Relaxed structures: CaMnSi

One point defect at a time was put into CaMnSi: Si vacancy; Ca vacancy; Mn vacancy. The perfect cell has 24 atoms. Its lattice was held, and the atoms relaxed.

A neutral Si vacancy in CaMnSi (P4/nmm), 24-atom cell, spin-polarized, relaxed in PBEsol (VASP):
{"group": "I4mm", "cell": {"a": 7.795, "c": 15.088}, "sites": [["Ca", "2a", 0, 0, 0.4102], ["Ca", "2a", 0, 0, 0.9144], ["Ca", "4b", 0, 0.5, 0.412], ["Ca", "8c", 0.2479, 0.2479, 0.5881], ["Mn", "8d", 0, 0.244, 0.7506], ["Mn", "8d", 0, 0.2468, 0.2487], ["Si", "2a", 0, 0, 0.1569], ["Si", "4b", 0, 0.5, 0.164], ["Si", "8c", 0.2474, 0.2474, 0.3388]]}

A neutral Ca vacancy in CaMnSi (P4/nmm), 24-atom cell, spin-polarized, relaxed in PBEsol (VASP):
{"group": "I4mm", "cell": {"a": 7.795, "c": 15.088}, "sites": [["Ca", "2a", 0, 0, 0.9107], ["Ca", "4b", 0, 0.5, 0.4139], ["Ca", "8c", 0.2466, 0.2466, 0.5844], ["Mn", "8d", 0, 0.2492, 0.2494], ["Mn", "8d", 0, 0.2576, 0.7514], ["Si", "2a", 0, 0, 0.1599], ["Si", "2a", 0, 0, 0.6739], ["Si", "4b", 0, 0.5, 0.1578], ["Si", "8c", 0.2466, 0.2466, 0.3395]]}

A neutral Mn vacancy in CaMnSi (P4/nmm), 24-atom cell, spin-polarized, relaxed in PBEsol (VASP):
{"group": "I-4m2", "cell": {"a": 7.795, "c": 15.088}, "sites": [["Ca", "8i", 0, 0.2393, 0.8401], ["Ca", "8i", 0, 0.2683, 0.3434], ["Mn", "2b", 0, 0, 0.5], ["Mn", "4f", 0, 0.5, 0.5143], ["Mn", "8g", 0.2282, 0.2282, 0.5], ["Si", "8i", 0, 0.2341, 0.0552], ["Si", "8i", 0, 0.245, 0.6019]]}
